Relaxed structures: FeVO4

Films of FeVO4 with (001) faces were cut to different thicknesses. Each has the bulk's composition, and bare surfaces. The in-plane lattice was held at the bulk's, and all atoms relaxed.

FeVO4 (P2/c), spin-polarized, not the ground state, relaxed in PBEsol:
{"group": "P2/c", "cell": {"a": 4.468, "b": 5.495, "c": 4.762, "beta": 90.5}, "sites": [["Fe", "2e", 0, 0.1815, 0.75], ["O", "4g", 0.2396, 0.1248, 0.0935], ["O", "4g", 0.2774, 0.3864, 0.5682], ["V", "2f", 0.5, 0.3197, 0.25]]}

The (001) surface of FeVO4 (P2/c), 4.8 Å film, spin-polarized, not the ground state, relaxed in PBEsol:
12
Lattice="4.4689 0 0 0 5.4947 0 0 0 17.1122" pbc="T T F"
O 1.19 2.756 6.53
O 1.188 5.484 6.532
V 1.7 1.373 7.384
Fe 0.591 4.119 7.584
O 3.384 1.371 7.669
O 3.274 4.118 8.089
O 1.153 1.377 9.023
O 1.043 4.123 9.443
Fe 3.836 1.376 9.528
V 2.727 4.121 9.729
O 3.239 0.011 10.58
O 3.237 2.739 10.582

The (001) surface of FeVO4 (P2/c), 7.1 Å film, spin-polarized, not the ground state, relaxed in PBEsol:
18
Lattice="4.4689 0 0 0 5.4947 0 0 0 19.4933" pbc="T T F"
O 1.195 3.259 6.63
O 1.192 0.597 6.653
V 1.999 1.842 7.428
Fe 0.112 4.564 7.373
O 3.46 0.802 7.978
O 3.207 3.464 8.19
O 1.212 2.064 8.966
O 1.046 4.799 9.035
Fe 4.438 0.855 9.747
V 2.203 3.705 9.747
O 3.195 2.064 10.528
O 3.36 4.799 10.458
O 1.199 3.464 11.304
O 0.946 0.802 11.515
V 2.408 1.842 12.065
Fe 4.294 4.564 12.121
O 3.214 0.597 12.84
O 3.211 3.259 12.863

The (001) surface of FeVO4 (P2/c), 9.5 Å film, spin-polarized, not the ground state, relaxed in PBEsol:
24
Lattice="4.4689 0 0 0 5.4947 0 0 0 21.8743" pbc="T T F"
O 1.319 3.138 6.536
O 1.126 0.463 6.6
V 1.934 1.706 7.395
Fe 0.289 4.416 7.39
O 3.408 0.763 7.944
O 3.279 3.423 8.201
O 1.167 1.972 8.902
O 1.096 4.694 9.049
Fe 4.235 0.889 9.645
V 2.411 3.665 9.719
O 3.4 4.814 10.506
O 3.152 2.128 10.557
O 1.233 3.367 11.318
O 0.985 0.68 11.369
V 1.974 1.83 12.155
Fe 0.15 4.606 12.23
O 3.289 0.801 12.825
O 3.218 3.523 12.972
O 1.106 2.072 13.673
O 0.977 4.731 13.931
Fe 4.096 1.078 14.484
V 2.451 3.789 14.479
O 3.066 2.357 15.338
O 3.259 5.031 15.274
